Relaxed structures: Mg3Zn2O5

In Mg3Zn2O5, one Zn atom in 10 was replaced by B, Ga or In. All runs used one cell of 50 atoms, in which the atoms and the lattice relaxed.

B substituting for Zn in Mg3Zn2O5 (Immm), 1 in 10, relaxed in PBE:
50
Lattice="6.1013 -4.2346 0 3.0511 8.4701 0 4.5762 2.1177 7.696" pbc="T T T"
O 6.09 -2.086 0.003
Mg 3.052 0.007 0.019
Mg 6.1 4.229 0.019
O 3.062 6.321 0.003
Mg 9.152 4.235 0.159
O 7.627 0 1.396
Mg 4.551 -2.089 1.545
Mg 7.587 -2.071 1.46
O 1.515 -0.012 1.501
O 4.553 0.028 1.478
Mg 7.667 2.072 1.46
O 4.6 4.208 1.478
O 7.637 4.248 1.501
Mg 4.601 6.325 1.545
Mg 4.576 2.118 1.567
O 2.89 2.146 2.869
O 6.262 2.09 2.869
Zn 9.152 4.235 3.044
O 6.016 -2.028 3.053
Zn 3.098 0.134 3.099
Zn 6.067 0.098 3.067
O 9.238 2.029 3.053
Zn 3.085 4.138 3.067
Zn 6.054 4.101 3.099
O 6.102 6.353 3.075
Zn 7.602 -2.074 4.488
Zn 7.651 2.074 4.488
Zn 10.693 2.245 4.576
Zn 7.611 6.226 4.576
O 7.627 0 4.705
O 7.615 4.149 4.653
O 10.69 4.322 4.653
O 4.57 0.73 4.757
O 4.582 3.505 4.757
B 4.576 2.118 5.356
O 6.102 6.353 6.09
O 9.381 -2.107 6.239
Mg 9.16 -0.003 6.173
O 5.873 2.108 6.239
O 9.162 2.088 6.161
Mg 6.091 4.203 6.152
Mg 9.152 4.235 6.154
O 9.143 6.383 6.161
Mg 6.112 8.503 6.152
Mg 9.145 8.474 6.173
O 7.613 4.212 7.615
O 10.692 4.259 7.615
O 7.627 0 7.686
Mg 10.672 2.135 7.674
Mg 7.633 6.336 7.674

Ga substituting for Zn in Mg3Zn2O5 (Immm), 1 in 10, relaxed in PBE:
50
Lattice="6.0946 -4.297 0 3.0469 8.5934 0 4.5708 2.1482 7.5975" pbc="T T T"
O 6.096 -2.148 0.001
Mg 3.052 -0.001 0.002
Mg 6.093 -0.004 0.002
O 3.043 2.142 0.006
O 6.099 2.154 0.006
Mg 3.048 4.3 0.002
Mg 6.09 4.298 0.002
Mg 9.142 4.296 0.019
O 3.046 6.444 0.001
Mg 4.573 -2.145 1.508
O 1.53 0.006 1.464
O 4.571 0.001 1.472
O 7.618 0 1.474
Mg 1.521 2.147 1.508
Mg 4.571 2.148 1.498
Mg 7.62 2.149 1.508
O 4.571 4.295 1.472
O 7.611 4.29 1.464
Mg 4.568 6.441 1.508
O 6.095 -2.146 2.994
Zn 6.103 -0.015 3.023
Zn 9.133 0.015 3.023
O 9.141 2.146 2.994
Zn 6.105 4.31 3.02
Zn 9.142 4.296 3.038
O 6.094 6.445 3.006
Zn 6.083 8.58 3.02
O 3.112 2.149 3.058
O 6.029 2.147 3.058
O 7.618 0 4.604
O 4.57 0.121 4.612
Ga 4.571 2.148 4.567
Zn 7.649 2.145 4.562
Zn 10.668 2.174 4.561
O 4.571 4.175 4.612
O 7.616 4.284 4.608
O 10.667 4.309 4.608
Zn 7.615 6.419 4.561
Zn 10.634 6.448 4.562
O 9.197 -2.148 6.076
Mg 9.137 0.009 6.091
O 6.04 2.147 6.076
O 9.147 2.142 6.121
Mg 6.099 4.305 6.092
Mg 9.142 4.296 6.084
Mg 12.184 4.288 6.092
O 6.094 6.445 6.109
O 9.136 6.451 6.121
Mg 9.146 8.583 6.091
O 7.618 0 7.59

In substituting for Zn in Mg3Zn2O5 (Immm), 1 in 10, relaxed in PBE:
50
Lattice="6.1213 -4.3065 0 3.0606 8.6128 0 4.591 2.1532 7.655" pbc="T T T"
O 6.121 -2.152 0.006
Mg 3.064 0.003 0.009
Mg 6.119 -0.002 0.002
Mg 3.063 4.308 0.002
Mg 6.118 4.303 0.009
Mg 9.182 4.306 0.043
O 3.061 6.458 0.006
O 6.121 6.46 0.004
Mg 4.593 -2.148 1.521
O 1.531 -0.002 1.484
O 4.591 0.001 1.487
O 7.652 0 1.478
Mg 1.524 2.15 1.511
Mg 4.591 2.153 1.471
Mg 7.657 2.156 1.511
O 4.591 4.306 1.487
O 7.651 4.309 1.484
Mg 4.589 6.454 1.521
O 6.121 -2.16 3.012
Zn 6.148 -0.034 3.024
Zn 9.155 0.034 3.024
O 3.049 2.153 2.984
O 6.133 2.153 2.984
O 9.183 2.16 3.012
Zn 6.155 4.339 3.024
O 6.121 6.46 3.011
Zn 6.087 8.58 3.024
Zn 9.182 4.306 3.06
O 7.652 0 4.641
In 4.591 2.153 4.578
Zn 7.722 2.154 4.599
O 7.646 4.301 4.639
O 10.718 4.312 4.639
Zn 7.639 6.442 4.6
Zn 4.604 6.477 4.6
Zn 10.642 6.459 4.599
O 4.59 4.349 4.662
O 7.652 8.571 4.662
Mg 9.182 4.306 6.129
Mg 9.165 0.032 6.159
O 6.125 2.153 6.195
O 9.178 2.161 6.181
Mg 6.14 4.34 6.157
Mg 12.223 4.273 6.157
O 6.121 6.46 6.183
O 9.186 6.452 6.181
O 12.239 6.459 6.195
Mg 9.199 8.581 6.159
O 7.652 4.308 7.651
O 10.712 4.304 7.651
